Relaxed structures: WTaS2Se2

In WTaS2Se2, one Ta atom in 4 was replaced by Ga or In. All runs used one cell of 24 atoms, in which the atoms and the lattice relaxed.

Ga substituting for Ta in WTaS2Se2 (P-6m2), 1 in 4, relaxed in PBE+D3(BJ) (VASP):
{"group": "P-6m2", "cell": {"a": 6.611, "c": 12.309}, "sites": [["Ga", "1b", 0, 0, 0.5], ["S", "2i", "2/3", "1/3", 0.3762], ["S", "6n", 0.1682, 0.3365, 0.3708], ["Se", "2g", 0, 0, 0.1361], ["Se", "6n", 0.5001, 0.0003, 0.1361], ["Ta", "3k", 0.0126, 0.5063, 0.5], ["W", "1e", "2/3", "1/3", 0], ["W", "3j", 0.1667, 0.3334, 0]]}

In substituting for Ta in WTaS2Se2 (P-6m2), 1 in 4, relaxed in PBE+D3(BJ) (VASP):
{"group": "P-6m2", "cell": {"a": 6.66, "c": 12.327}, "sites": [["In", "1b", 0, 0, 0.5], ["S", "2i", "2/3", "1/3", 0.3771], ["S", "6n", 0.1747, 0.3495, 0.3677], ["Se", "2g", 0, 0, 0.1353], ["Se", "6n", 0.5002, 0.0004, 0.1351], ["Ta", "3k", 0.0143, 0.5071, 0.5], ["W", "1e", "2/3", "1/3", 0], ["W", "3j", 0.1667, 0.3333, 0]]}
